Relaxed structures: MoSTe

In MoSTe, every Mo atom was replaced by Sn, Ta or Pt. Each began in the structure of MoSTe, and the atoms and the lattice relaxed within its symmetry.

SnSTe (F-43m), relaxed in PBEsol:
{"group": "F-43m", "cell": {"a": 11.028}, "sites": [["S", "16e", 0.1336, 0.1336, 0.3664], ["Sn", "16e", 0.1318, 0.1318, 0.1318], ["Te", "16e", 0.1369, 0.1369, 0.8631]]}

SnSTe (F-43m), held on the lattice of MoSTe, relaxed in PBEsol:
{"group": "F-43m", "cell": {"a": 10.141}, "sites": [["S", "16e", 0.1191, 0.1191, 0.3809], ["Sn", "16e", 0.1313, 0.1313, 0.1313], ["Te", "16e", 0.1438, 0.1438, 0.8562]]}
